Computed properties of CuAu3Li16 (I4/m)

This crystal was derived from AuAg4 (I4/m) by replacing Ag by Li, then replacing 25% of the Au by Cu in an ordered pattern.

Method
We optimised the atoms and lattice with plane-wave r2SCAN in our DFT code, keeping the symmetry. For comparison we relaxed it with PBEsol (our DFT code) and the machine-learned potential MACE-MPA-0.

Computing times, on virtual CPUs of a shared AMD EPYC server
Method | k-points | One run
r2SCAN (our DFT code) | 5×5×5 | 67 s on 1 CPU
r2SCAN (GPAW) | 5×5×5 | not given
PBEsol (our DFT code) | 5×5×5 | 53 s on 1 CPU
r2SCAN+SOC (our DFT code) | 5×5×5 | 2 min on 2 CPUs
HSE06 (our DFT code) | 5×5×5 | 52 s on 8 CPUs
HSEsol+SOC (our DFT code) | 5×5×5 | 3.5 min on 16 CPUs
MACE-MPA-0 | n/a | under 1 s on 1 CPU
One run is the wall time to compute the 20-atom cell from scratch, at fixed geometry with those k-points, plus any analysis of its bands, orbitals and charges, which differs between methods.

The density of states is a broadened average over interpolated bands, and can be 20% or more from the value at the Fermi level itself.

Structure
{"space_group": "I4/m (No. 87)", "abc_angstrom": [8.781, 8.781, 8.285], "angles": [90, 90, 90], "sites": [["Li", "8h", 0.0878, 0.3022, 0], ["Li", "16i", 0.1988, 0.0892, 0.251], ["Li", "8h", 0.4114, 0.1984, 0], ["Cu", "2a", 0, 0, 0], ["Au", "4d", 0, 0.5, 0.25], ["Au", "2b", 0, 0, 0.5]]}

Stability
At 0 K, MACE-MPA-0 finds no imaginary vibration at the zone centre.

Properties
Method | Formation energy (eV/atom) | Volume per atom (Å³) | Bulk modulus (GPa) | Density of states within 0.4 eV of E_F (states/eV per atom)
r2SCAN | −0.226 | 15.97 | n/a | 0.33
PBEsol | −0.216 | 15.61 | n/a | 0.36
MACE-MPA-0 | −0.241 | 16.40 | 26 | n/a

It has no band gap in r2SCAN. It has none in HSE06 or HSEsol+SOC either.